Relaxed structures: Pd5GaP

In Pd5GaP, every Ga atom was replaced by Ge, Cd or Sn. Each began in the structure of Pd5GaP, and the atoms and the lattice relaxed within its symmetry.

Pd5GaP (P4/mmm), relaxed in r2SCAN+rVV10+SOC (our DFT code):
{"group": "P4/mmm", "cell": {"a": 3.883, "c": 6.768}, "sites": [["Ga", "1c", 0.5, 0.5, 0], ["P", "1b", 0, 0, 0.5], ["Pd", "1a", 0, 0, 0], ["Pd", "4i", 0, 0.5, 0.2907]]}

Pd5GaP (P4/mmm), relaxed in rev-vdW-DF2 (CP2K):
{"group": "P4/mmm", "cell": {"a": 3.923, "c": 6.844}, "sites": [["Ga", "1c", 0.5, 0.5, 0], ["P", "1b", 0, 0, 0.5], ["Pd", "1a", 0, 0, 0], ["Pd", "4i", 0, 0.5, 0.2903]]}

Pd5GeP (P4/mmm), unstable to distortion according to a learned potential, relaxed in optB88-vdW (VASP):
{"group": "P4/mmm", "cell": {"a": 3.924, "c": 6.972}, "sites": [["Ge", "1c", 0.5, 0.5, 0], ["P", "1b", 0, 0, 0.5], ["Pd", "1a", 0, 0, 0], ["Pd", "4i", 0, 0.5, 0.2931]]}

Pd5GeP (P4/mmm), unstable to distortion according to a learned potential, relaxed in r2SCAN+rVV10+SOC (our DFT code):
{"group": "P4/mmm", "cell": {"a": 3.882, "c": 6.836}, "sites": [["Ge", "1c", 0.5, 0.5, 0], ["P", "1b", 0, 0, 0.5], ["Pd", "1a", 0, 0, 0], ["Pd", "4i", 0, 0.5, 0.2925]]}

Pd5GeP (P4/mmm), unstable to distortion according to a learned potential, relaxed in HSE06 (our DFT code):
{"group": "P4/mmm", "cell": {"a": 3.878, "c": 6.877}, "sites": [["Ge", "1c", 0.5, 0.5, 0], ["P", "1b", 0, 0, 0.5], ["Pd", "1a", 0, 0, 0], ["Pd", "4i", 0, 0.5, 0.2945]]}

Pd5GeP (P4/mmm), unstable to distortion according to a learned potential, relaxed in HSEsol (our DFT code):
{"group": "P4/mmm", "cell": {"a": 3.845, "c": 6.799}, "sites": [["Ge", "1c", 0.5, 0.5, 0], ["P", "1b", 0, 0, 0.5], ["Pd", "1a", 0, 0, 0], ["Pd", "4i", 0, 0.5, 0.2936]]}

Pd5CdP (P4/mmm), relaxed in optB88-vdW (VASP):
{"group": "P4/mmm", "cell": {"a": 3.972, "c": 7.053}, "sites": [["Cd", "1c", 0.5, 0.5, 0], ["P", "1b", 0, 0, 0.5], ["Pd", "1a", 0, 0, 0], ["Pd", "4i", 0, 0.5, 0.2996]]}

Pd5CdP (P4/mmm), relaxed in r2SCAN+rVV10+SOC (our DFT code):
{"group": "P4/mmm", "cell": {"a": 3.921, "c": 6.955}, "sites": [["Cd", "1c", 0.5, 0.5, 0], ["P", "1b", 0, 0, 0.5], ["Pd", "1a", 0, 0, 0], ["Pd", "4i", 0, 0.5, 0.2999]]}

Pd5CdP (P4/mmm), relaxed in HSEsol (our DFT code):
{"group": "P4/mmm", "cell": {"a": 3.893, "c": 6.918}, "sites": [["Cd", "1c", 0.5, 0.5, 0], ["P", "1b", 0, 0, 0.5], ["Pd", "1a", 0, 0, 0], ["Pd", "4i", 0, 0.5, 0.3021]]}

Pd5SnP (P4/mmm), relaxed in optB88-vdW (VASP):
{"group": "P4/mmm", "cell": {"a": 3.986, "c": 7.062}, "sites": [["P", "1b", 0, 0, 0.5], ["Pd", "1a", 0, 0, 0], ["Pd", "4i", 0, 0.5, 0.2987], ["Sn", "1c", 0.5, 0.5, 0]]}

Pd5SnP (P4/mmm), relaxed in r2SCAN+rVV10+SOC (our DFT code):
{"group": "P4/mmm", "cell": {"a": 3.942, "c": 6.94}, "sites": [["P", "1b", 0, 0, 0.5], ["Pd", "1a", 0, 0, 0], ["Pd", "4i", 0, 0.5, 0.2985], ["Sn", "1c", 0.5, 0.5, 0]]}

Pd5SnP (P4/mmm), relaxed in HSEsol (our DFT code):
{"group": "P4/mmm", "cell": {"a": 3.9, "c": 6.93}, "sites": [["P", "1b", 0, 0, 0.5], ["Pd", "1a", 0, 0, 0], ["Pd", "4i", 0, 0.5, 0.3001], ["Sn", "1c", 0.5, 0.5, 0]]}

Pd5SnP (P4/mmm), relaxed in rev-vdW-DF2 (CP2K):
{"group": "P4/mmm", "cell": {"a": 3.988, "c": 7.074}, "sites": [["P", "1b", 0, 0, 0.5], ["Pd", "1a", 0, 0, 0], ["Pd", "4i", 0, 0.5, 0.3004], ["Sn", "1c", 0.5, 0.5, 0]]}

Pd5CdP (P4/mmm), held on the lattice of Pd5GaP, relaxed in r2SCAN (our DFT code):
{"group": "P4/mmm", "cell": {"a": 3.898, "c": 6.797}, "sites": [["Cd", "1c", 0.5, 0.5, 0], ["P", "1b", 0, 0, 0.5], ["Pd", "1a", 0, 0, 0], ["Pd", "4i", 0, 0.5, 0.2986]]}

Pd5CdP (P4/mmm), held on the lattice of Pd5GaP, relaxed in PBEsol (our DFT code):
{"group": "P4/mmm", "cell": {"a": 3.873, "c": 6.748}, "sites": [["Cd", "1c", 0.5, 0.5, 0], ["P", "1b", 0, 0, 0.5], ["Pd", "1a", 0, 0, 0], ["Pd", "4i", 0, 0.5, 0.2983]]}

Pd5CdP (P4/mmm), held on the lattice of Pd5GaP, relaxed in optB88-vdW (VASP):
{"group": "P4/mmm", "cell": {"a": 3.931, "c": 6.866}, "sites": [["Cd", "1c", 0.5, 0.5, 0], ["P", "1b", 0, 0, 0.5], ["Pd", "1a", 0, 0, 0], ["Pd", "4i", 0, 0.5, 0.298]]}

Pd5CdP (P4/mmm), held on the lattice of Pd5GaP, relaxed in r2SCAN+rVV10+SOC (our DFT code):
{"group": "P4/mmm", "cell": {"a": 3.883, "c": 6.768}, "sites": [["Cd", "1c", 0.5, 0.5, 0], ["P", "1b", 0, 0, 0.5], ["Pd", "1a", 0, 0, 0], ["Pd", "4i", 0, 0.5, 0.2981]]}

Pd5CdP (P4/mmm), held on the lattice of Pd5GaP, relaxed in HSE06 (our DFT code):
{"group": "P4/mmm", "cell": {"a": 3.89, "c": 6.796}, "sites": [["Cd", "1c", 0.5, 0.5, 0], ["P", "1b", 0, 0, 0.5], ["Pd", "1a", 0, 0, 0], ["Pd", "4i", 0, 0.5, 0.3007]]}

Pd5CdP (P4/mmm), held on the lattice of Pd5GaP, relaxed in HSEsol (our DFT code):
{"group": "P4/mmm", "cell": {"a": 3.855, "c": 6.728}, "sites": [["Cd", "1c", 0.5, 0.5, 0], ["P", "1b", 0, 0, 0.5], ["Pd", "1a", 0, 0, 0], ["Pd", "4i", 0, 0.5, 0.3]]}
